Trigonal Cs2WBr3I3 from first principles

Cs2WBr3I3 was built from Cs2TeBr3I3 (R3m; itself made from Cs2PtI6 by substitution) by replacing Te by W.

Structure relaxed by PBEsol in the program VASP. Relaxed separately: the machine-learned potential SevenNet-l3i5.

Computing times, on virtual CPUs of a shared server
Method | k-points | One run
PBEsol (VASP) | 5×5×5 | 3.4 min on 1 CPU
LAK (VASP) | 5×5×5 | 9.1 min on 2 CPUs
SevenNet-l3i5 | n/a | under 1 s on 1 CPU
One run is the wall time to compute the 9-atom cell from scratch, at fixed geometry with those k-points, plus any analysis of its bands, orbitals and charges, which differs between methods.

The density of states is a broadened average over interpolated bands, and can be 20% or more from the value at the Fermi level itself. The formation energy's elemental references include the Br2 molecule and the I2 molecule.

{"space_group": "R3m (No. 160, hexagonal axes)", "abc_angstrom": [7.796, 7.796, 18.807], "angles": [90, 90, 120], "sites": [["Br", "9b", 0.514, 0.0279, 0.2536], ["W", "3a", 0, 0, 0.9981], ["I", "9b", 0.1643, 0.3286, 0.0817], ["Cs", "3a", 0, 0, 0.2492], ["Cs", "3a", 0, 0, 0.7469]]}

At 0 K, SevenNet-l3i5 finds no imaginary vibration in a supercell of 72 atoms.

Property | PBEsol | SevenNet-l3i5
Formation energy (eV/atom) | −1.053 | −1.046
Volume per atom (Å³) | 36.66 | 41.61
Bulk modulus (GPa) | n/a | 9
Density of states at E_F (states/eV per atom) | 1.14 | n/a

It has no band gap in PBEsol, and the states at the Fermi level are mainly W d.